Crystal record: Pt2STeSe2 (P3m1)

Pt2STeSe2 was derived from Pt2SSe3 (P3m1; itself made from PtSe2 by substitution) by replacing 33.3% of the Se by Te in an ordered pattern.

Method
PBE+D3(BJ): plane-wave DFT (GPAW), gave the structure

Computing times, on virtual CPUs of a shared server
Method | k-points | One run
PBE+D3(BJ) (GPAW) | 11×11×4 | 98 s on 2 CPUs
r2SCAN+rVV10 (VASP) | 11×11×4 | not given
One run is the wall time to compute the 6-atom cell from scratch, at fixed geometry with those k-points, plus any analysis of its bands, orbitals and charges, which differs between methods.

The density of states is a broadened average over interpolated bands, and can be 20% or more from the value at the Fermi level itself. The formation energy's elemental references include the S8 molecule.

Structure
The crystal is trigonal (P3m1). Its primitive cell in fractional coordinates:
a, b, c = 3.803, 3.803, 9.575 Å; α, β, γ = 90°, 90°, 120°
S 0 0 0.8685
Te 0 0 0.3639
Se 0.6667 0.3333 0.1166
Se 0.6667 0.3333 0.6505
Pt 0.3333 0.6667 0.987
Pt 0.3333 0.6667 0.5136

Properties
Property | PBE+D3(BJ)
Formation energy (eV/atom) | −0.360
Volume per atom (Å³) | 19.99
Density of states within 0.4 eV of E_F (states/eV per atom) | 0.31

It has no band gap in PBE+D3(BJ), and the states at the Fermi level are mainly Pt d and Se p.

Stability
Its PBE+D3(BJ) energy of mixing from Pt2SSe3 and Pt2STe3 in the P3m1 structure is +22 meV/atom.